Relaxed structures: Nb5S4

In Nb5S4, one S atom in 12 was replaced by P, Cl or Te. All runs used one cell of 27 atoms, in which the atoms and the lattice relaxed.

Nb5S4 (I4/m), relaxed in HSE06:
{"group": "I4/m", "cell": {"a": 9.612, "c": 3.306}, "sites": [["Nb", "2a", 0, 0, 0], ["Nb", "8h", 0.1253, 0.7979, 0.5], ["S", "8h", 0.0616, 0.2731, 0]]}

Nb5S4 (I4/m), relaxed in HSE12s:
{"group": "I4/m", "cell": {"a": 9.594, "c": 3.305}, "sites": [["Nb", "2a", 0, 0, 0], ["Nb", "8h", 0.1257, 0.7982, 0.5], ["S", "8h", 0.0615, 0.273, 0]]}

P substituting for S in Nb5S4 (I4/m), 1 in 12, relaxed in r2SCAN:
27
Lattice="-4.8317 -4.83 5.0214 -4.8303 4.8287 -5.0214 4.8303 -4.8287 -5.0214" pbc="T T T"
S 0.587 -2.639 -6.695
S -2.654 -0.587 -6.695
Nb -0.011 0.005 -6.695
Nb -4.828 -4.83 -5.014
S -2.196 -4.247 -5.026
Nb -1.226 -1.936 -5.026
Nb -1.937 1.222 -5.029
S -4.248 2.197 -5.021
Nb -3.601 -2.889 -3.357
Nb -2.886 -6.049 -3.325
Nb 2.893 -3.607 -3.34
S 0.582 -2.631 -3.348
S -2.633 -0.586 -3.348
Nb -6.056 2.892 -3.343
Nb 1.217 -7.726 -1.674
P -2.2 -4.236 -1.674
S -5.411 -2.19 -1.674
Nb -1.22 -1.943 -1.674
Nb -7.724 -1.23 -1.674
Nb -1.938 1.219 -1.674
S -0.59 -7.028 -0.003
Nb -2.886 -6.049 -0.023
Nb -3.601 -2.889 0.01
S -2.633 -0.586 0
Nb -4.828 -4.83 1.667
S -2.196 -4.247 1.678
S -5.421 -2.2 1.677

P substituting for S in Nb5S4 (I4/m), 1 in 12, relaxed in PBEsol:
27
Lattice="-4.7907 -4.7935 4.9596 -4.787 4.7898 -4.9596 4.787 -4.7898 -4.9596" pbc="T T T"
S 0.581 -2.615 -6.613
S -2.628 -0.582 -6.613
Nb -0.007 0.004 -6.613
Nb -4.787 -4.792 -4.953
S -2.176 -4.215 -4.96
Nb -1.204 -1.932 -4.963
Nb -1.931 1.199 -4.965
S -4.214 2.176 -4.961
Nb -2.856 -5.997 -3.296
Nb 2.856 -3.59 -3.301
Nb -3.583 -2.857 -3.312
S 0.573 -2.614 -3.305
S -2.614 -0.58 -3.308
Nb -5.991 2.858 -3.303
Nb 1.195 -7.655 -1.653
P -2.166 -4.209 -1.653
S -5.365 -2.176 -1.653
Nb -1.197 -1.926 -1.653
Nb -7.648 -1.206 -1.653
Nb -1.931 1.198 -1.653
S -0.587 -6.973 -0.005
Nb -2.856 -5.997 -0.01
Nb -3.583 -2.857 0.006
S -2.614 -0.58 0.001
Nb -4.787 -4.792 1.647
S -2.176 -4.215 1.654
S -5.374 -2.183 1.658

P substituting for S in Nb5S4 (I4/m), 1 in 12, relaxed in HSE06:
27
Lattice="-4.8002 -4.8055 4.9811 -4.8011 4.8063 -4.9811 4.8011 -4.8063 -4.9811" pbc="T T T"
S 0.589 -2.623 -6.641
S -2.638 -0.588 -6.641
Nb -0.012 0.005 -6.641
Nb -4.796 -4.805 -4.973
S -2.182 -4.221 -4.984
Nb -1.219 -1.927 -4.985
Nb -1.927 1.217 -4.99
S -4.217 2.19 -4.981
Nb -2.864 -6.022 -3.301
Nb 2.874 -3.589 -3.312
Nb -3.578 -2.872 -3.333
S 0.584 -2.616 -3.321
S -2.615 -0.587 -3.32
Nb -6.02 2.879 -3.316
Nb 1.213 -7.688 -1.66
P -2.179 -4.215 -1.66
S -5.382 -2.181 -1.66
Nb -1.216 -1.93 -1.66
Nb -7.673 -1.222 -1.66
Nb -1.931 1.212 -1.66
S -0.589 -6.997 -0.002
Nb -2.864 -6.022 -0.02
Nb -3.578 -2.872 0.013
S -2.615 -0.587 0
Nb -4.796 -4.805 1.653
S -2.182 -4.221 1.664
S -5.39 -2.191 1.663

Cl substituting for S in Nb5S4 (I4/m), 1 in 12, relaxed in r2SCAN:
27
Lattice="-4.8155 -4.8419 4.9795 -4.849 4.8754 -4.9795 4.849 -4.8754 -4.9795" pbc="T T T"
S 0.568 -2.604 -6.639
S -2.7 -0.584 -6.639
Nb -0.063 0.02 -6.639
Nb 4.807 -4.872 -4.978
Nb -1.261 -1.935 -4.96
Nb -2.011 1.23 -4.994
S -2.22 -4.239 -4.938
S -4.264 2.286 -4.944
S 0.585 -2.589 -3.355
Nb -2.833 -6.02 -3.259
Nb 2.838 -3.645 -3.305
Nb -3.658 -2.878 -3.298
S -2.688 -0.574 -3.309
Nb -0.042 0.003 -3.322
Nb -6.11 2.94 -3.339
Nb 1.211 -7.787 -1.66
Cl -1.291 -4.606 -1.66
S -5.457 -2.173 -1.66
Nb -1.248 -1.95 -1.66
Nb -7.729 -1.165 -1.66
Nb -1.988 1.233 -1.66
Nb -2.833 -6.02 -0.061
S -0.568 -7.117 0.039
Nb -3.658 -2.878 -0.022
S -2.688 -0.574 -0.011
S -2.22 -4.239 1.618
S -5.417 -2.242 1.621

Cl substituting for S in Nb5S4 (I4/m), 1 in 12, relaxed in PBEsol:
27
Lattice="-4.7792 -4.7935 4.9197 -4.812 4.8262 -4.9197 4.812 -4.8262 -4.9197" pbc="T T T"
S 0.57 -2.579 -6.56
S -2.689 -0.575 -6.56
Nb -0.062 0.023 -6.56
Nb 4.772 -4.824 -4.917
S -2.202 -4.193 -4.887
Nb -1.24 -1.921 -4.912
Nb -2.003 1.212 -4.93
S -4.235 2.256 -4.886
Nb 2.809 -3.615 -3.27
Nb -3.637 -2.842 -3.261
S 0.577 -2.57 -3.313
S -2.664 -0.573 -3.269
Nb -0.04 0.002 -3.283
Nb -6.052 2.906 -3.288
Nb -2.804 -5.949 -3.225
Nb 1.187 -7.696 -1.64
Cl -1.291 -4.568 -1.64
S -5.412 -2.151 -1.64
Nb -1.228 -1.945 -1.64
Nb -7.666 -1.148 -1.64
Nb -1.98 1.21 -1.64
Nb -2.804 -5.949 -0.054
S -0.566 -7.038 0.035
Nb -3.637 -2.842 -0.018
S -2.664 -0.573 -0.011
S -2.202 -4.193 1.607
S -5.378 -2.212 1.605

Cl substituting for S in Nb5S4 (I4/m), 1 in 12, relaxed in HSE06:
27
Lattice="-4.7824 -4.8118 4.9384 -4.8235 4.8528 -4.9384 4.8235 -4.8528 -4.9384" pbc="T T T"
S 0.576 -2.58 -6.585
S -2.678 -0.58 -6.585
Nb -0.068 0.019 -6.585
Nb 4.781 -4.848 -4.937
S -2.205 -4.211 -4.902
Nb -1.254 -1.927 -4.917
Nb -2.007 1.227 -4.95
S -4.241 2.275 -4.903
Nb 2.817 -3.625 -3.281
Nb -3.634 -2.861 -3.272
S 0.582 -2.578 -3.328
S -2.67 -0.577 -3.281
Nb -0.043 0.004 -3.294
Nb -6.077 2.926 -3.313
Nb -2.804 -5.984 -3.237
Nb 1.208 -7.743 -1.646
Cl -1.277 -4.584 -1.646
S -5.426 -2.161 -1.646
Nb -1.233 -1.939 -1.646
Nb -7.675 -1.149 -1.646
Nb -1.977 1.226 -1.646
Nb -2.804 -5.984 -0.055
S -0.562 -7.073 0.04
Nb -3.634 -2.861 -0.02
S -2.67 -0.577 -0.012
S -2.205 -4.211 1.61
S -5.385 -2.22 1.606

Te substituting for S in Nb5S4 (I4/m), 1 in 12, relaxed in r2SCAN:
27
Lattice="-4.8086 -4.9455 5.0402 -4.7775 4.9141 -5.0402 4.7775 -4.9141 -5.0402" pbc="T T T"
S 0.576 -2.652 -6.72
S -2.648 -0.625 -6.72
S -2.207 -4.317 -5.06
Nb -1.955 1.207 -5.084
Nb -4.823 -4.923 -5.021
Nb -1.236 -1.966 -5.027
S -4.21 2.267 -5.05
Nb -2.9 -6.238 -3.427
Nb -3.596 -2.954 -3.35
S 0.567 -2.647 -3.35
S -2.673 -0.593 -3.372
Nb -6.013 2.948 -3.373
Nb 2.822 -3.707 -3.316
Nb 1.181 -7.863 -1.68
Nb -4.789 -4.958 -1.68
Te -1.786 -4.446 -1.68
S -5.402 -2.282 -1.68
Nb -1.196 -1.826 -1.68
Nb -7.663 -1.233 -1.68
Nb -1.946 1.223 -1.68
S -0.628 -7.244 0.023
Nb -3.596 -2.954 -0.01
S -2.673 -0.593 0.012
Nb -2.9 -6.238 0.067
Nb -4.823 -4.923 1.661
S -2.207 -4.317 1.7
S -5.406 -2.33 1.657

Te substituting for S in Nb5S4 (I4/m), 1 in 12, relaxed in PBEsol:
27
Lattice="-4.7714 -4.8986 4.9768 -4.741 4.8679 -4.9768 4.741 -4.8679 -4.9768" pbc="T T T"
S 0.567 -2.626 -6.636
S -2.626 -0.617 -6.636
Nb -4.785 -4.873 -4.959
S -2.191 -4.278 -4.993
Nb -1.215 -1.959 -4.965
Nb -1.952 1.186 -5.016
S -4.184 2.239 -4.991
Nb -2.872 -6.171 -3.391
Nb 2.789 -3.682 -3.279
Nb -3.576 -2.917 -3.308
S 0.557 -2.629 -3.304
S -2.65 -0.586 -3.331
Nb -5.956 2.909 -3.33
Nb 1.158 -7.777 -1.659
Nb -4.751 -4.911 -1.659
Te -1.755 -4.411 -1.659
S -5.358 -2.263 -1.659
Nb -1.178 -1.815 -1.659
Nb -7.596 -1.211 -1.659
Nb -1.941 1.207 -1.659
S -0.622 -7.169 0.022
Nb -3.576 -2.917 -0.01
S -2.65 -0.586 0.013
Nb -2.872 -6.171 0.073
Nb -4.785 -4.873 1.641
S -5.363 -2.301 1.637
S -2.191 -4.278 1.675

Te substituting for S in Nb5S4 (I4/m), 1 in 12, relaxed in HSE06:
27
Lattice="-4.784 -4.9108 4.996 -4.7582 4.8846 -4.996 4.7582 -4.8846 -4.996" pbc="T T T"
S 0.576 -2.636 -6.661
S -2.627 -0.624 -6.661
Nb -4.798 -4.886 -4.976
S -2.202 -4.283 -5.015
Nb -1.226 -1.961 -4.98
Nb -1.952 1.198 -5.039
S -4.189 2.252 -5.006
Nb -2.879 -6.196 -3.394
Nb 2.806 -3.686 -3.287
Nb -3.584 -2.927 -3.319
S 0.569 -2.633 -3.32
S -2.653 -0.594 -3.34
Nb -5.984 2.924 -3.347
Nb 1.176 -7.804 -1.665
Nb -4.766 -4.925 -1.665
Te -1.78 -4.412 -1.665
S -5.382 -2.263 -1.665
Nb -1.18 -1.82 -1.665
Nb -7.622 -1.218 -1.665
Nb -1.941 1.219 -1.665
S -0.625 -7.193 0.022
Nb -3.584 -2.927 -0.011
S -2.653 -0.594 0.009
Nb -2.879 -6.196 0.064
Nb -4.798 -4.886 1.645
S -5.383 -2.308 1.643
S -2.202 -4.283 1.684

Te substituting for S in Nb5S4 (I4/m), 1 in 12, relaxed in HSE12s:
27
Lattice="-4.7726 -4.9047 4.9956 -4.7466 4.8783 -4.9956 4.7466 -4.8783 -4.9956" pbc="T T T"
S 0.575 -2.632 -6.661
S -2.622 -0.622 -6.661
Nb -4.786 -4.881 -4.976
S -2.196 -4.278 -5.014
Nb -1.228 -1.954 -4.982
Nb -1.945 1.201 -5.038
S -4.18 2.254 -5.007
Nb -2.874 -6.191 -3.393
Nb 2.801 -3.678 -3.288
Nb -3.57 -2.927 -3.321
S 0.567 -2.625 -3.319
S -2.647 -0.592 -3.34
Nb -5.974 2.924 -3.344
Nb 1.177 -7.799 -1.665
Nb -4.755 -4.918 -1.665
Te -1.773 -4.408 -1.665
S -5.368 -2.264 -1.665
Nb -1.184 -1.817 -1.665
Nb -7.605 -1.221 -1.665
Nb -1.934 1.22 -1.665
S -0.624 -7.186 0.023
Nb -3.57 -2.927 -0.009
S -2.647 -0.592 0.01
Nb -2.874 -6.191 0.062
Nb -4.786 -4.881 1.645
S -5.37 -2.308 1.642
S -2.196 -4.278 1.684
